Relaxed structures: LaAuS2

In LaAuS2, one Au atom in 7 was replaced by Cd or Pt. All runs used one cell of 28 atoms, in which the atoms and the lattice relaxed.

Cd substituting for Au in LaAuS2 (R-3m), 1 in 7, spin-polarized, relaxed in r2SCAN (VASP):
{"group": "R-3", "cell": {"a": 11.629, "c": 22.068}, "sites": [["Au", "18f", 0.0618, 0.8039, 0.6644], ["Cd", "3a", 0, 0, 0], ["La", "3b", 0, 0, 0.5], ["La", "18f", 0.0484, 0.8121, 0.1822], ["S", "6c", 0, 0, 0.1183], ["S", "18f", 0.0544, 0.7914, 0.7675], ["S", "18f", 0.0651, 0.8196, 0.5613]]}

Cd substituting for Au in LaAuS2 (R-3m), 1 in 7, spin-polarized, relaxed in PBEsol (VASP):
{"group": "R-3", "cell": {"a": 11.502, "c": 21.701}, "sites": [["Au", "18f", 0.0643, 0.2618, 0.1642], ["Cd", "3b", 0, 0, 0.5], ["La", "3a", 0, 0, 0], ["La", "18f", 0.0483, 0.2359, 0.6851], ["S", "6c", 0, 0, 0.3809], ["S", "18f", 0.0555, 0.268, 0.2682], ["S", "18f", 0.0688, 0.2474, 0.0603]]}

Pt substituting for Au in LaAuS2 (R-3m), 1 in 7, spin-polarized, relaxed in r2SCAN (VASP):
{"group": "R-3", "cell": {"a": 11.785, "c": 21.626}, "sites": [["Au", "18f", 0.0443, 0.8101, 0.6678], ["La", "3b", 0, 0, 0.5], ["La", "18f", 0.0471, 0.8074, 0.1615], ["Pt", "3a", 0, 0, 0], ["S", "6c", 0, 0, 0.102], ["S", "18f", 0.0418, 0.806, 0.5624], ["S", "18f", 0.0456, 0.8148, 0.7732]]}

Pt substituting for Au in LaAuS2 (R-3m), 1 in 7, spin-polarized, relaxed in PBEsol (VASP):
{"group": "R-3", "cell": {"a": 11.704, "c": 21.236}, "sites": [["Au", "18f", 0.0435, 0.8101, 0.6685], ["La", "3b", 0, 0, 0.5], ["La", "18f", 0.0467, 0.8061, 0.1581], ["Pt", "3a", 0, 0, 0], ["S", "6c", 0, 0, 0.1029], ["S", "18f", 0.0386, 0.8039, 0.5619], ["S", "18f", 0.0444, 0.8181, 0.775]]}
